Relaxed structures: WO2

In WO2, a fraction x of the W atoms was replaced by Ti. Every composition used one cell of 12 atoms with 4 of these sites, and the atoms and the lattice relaxed.

TiW3O8 (P2), relaxed in PBEsol (VASP):
{"group": "P2", "cell": {"a": 4.763, "b": 5.655, "c": 4.814, "beta": 91.3}, "sites": [["O", "2e", 0.2351, 0.8564, 0.3379], ["O", "2e", 0.2389, 0.1349, 0.8494], ["O", "2e", 0.2484, 0.6426, 0.8428], ["O", "2e", 0.2523, 0.3579, 0.343], ["Ti", "1b", 0, 0.1365, 0.5], ["W", "1a", 0, 0.8792, 0], ["W", "1c", 0.5, 0.3859, 0], ["W", "1d", 0.5, 0.6147, 0.5]]}

TiWO4 (Pnc2), relaxed in r2SCAN (VASP):
{"group": "Pnc2", "cell": {"a": 4.978, "b": 4.624, "c": 5.642}, "sites": [["O", "4c", 0.1665, 0.7323, 0.3676], ["O", "4c", 0.3461, 0.2399, 0.1253], ["Ti", "2a", 0, 0, 0.1496], ["W", "2b", 0.5, 0, 0.8646]]}

Ti3WO8 (P2), spin-polarized, relaxed in PBEsol (VASP):
{"group": "P2", "cell": {"a": 4.569, "b": 5.551, "c": 4.969, "beta": 90.35}, "sites": [["O", "2e", 0.2291, 0.1246, 0.8332], ["O", "2e", 0.2319, 0.8755, 0.3395], ["O", "2e", 0.2685, 0.3803, 0.3339], ["O", "2e", 0.2717, 0.6283, 0.8315], ["Ti", "1a", 0, 0.8477, 0], ["Ti", "1b", 0, 0.1537, 0.5], ["Ti", "1c", 0.5, 0.3323, 0], ["W", "1d", 0.5, 0.6487, 0.5]]}
